Computed properties of CuBiO2 (R-3m)

This crystal was derived from LiSbO2 (R-3m; itself made from NiO by substitution) by replacing Sb by Bi, then replacing Li by Cu.

PBE: plane-wave DFT (Quantum ESPRESSO), gave the structure
MACE-MPA-0: machine-learned potential, relaxed for itself

Computing times, on virtual CPUs of a shared server
Method | k-points | One run
PBE (Quantum ESPRESSO) | 12×12×12 | 2.2 min on 2 CPUs
SCAN (VASP) | 12×12×12 | not given
MACE-MPA-0 | n/a | under 1 s on 1 CPU
One run is the wall time to compute the 4-atom cell from scratch, at fixed geometry with those k-points, plus any analysis of its bands, orbitals and charges, which differs between methods.

A machine-learned potential finds that this structure, once disturbed, distorts and gains at least 235 meV per atom. The density of states is a broadened average over interpolated bands, and can be 20% or more from the value at the Fermi level itself. The orbitals' densities at the program's own Fermi level add up to more than the PBE density of states. Two such values in three are over 10% too low, and some by half.

Property | PBE | MACE-MPA-0
Formation energy (eV/atom) | −0.518 | −0.679
Volume per atom (Å³) | 13.62 | 13.73
Density of states at E_F (states/eV per atom) | 0.13 | n/a
Highest phonon at Γ (cm⁻¹) | n/a | 331

It has no band gap in PBE, and the states at the Fermi level are mainly Cu d and O p. Local-orbital LDA in the program SIESTA disagrees on the volume per atom, giving 12.62 Å³.

At 0 K, local-orbital LDA in the program SIESTA finds it unstable, with imaginary vibration at the zone centre (down to 94i cm⁻¹).

The crystal is trigonal (R-3m). Its primitive cell in POSCAR format:
CuBiO2
1.0
1.7859 3.0932 0
-1.7859 3.0932 0
0 -2.0622 4.9308
Cu O Bi
1 2 1
Direct
0.5 0.5 0.5
0.7565 0.7565 0.2694
0.2435 0.2435 0.7306
0 0 0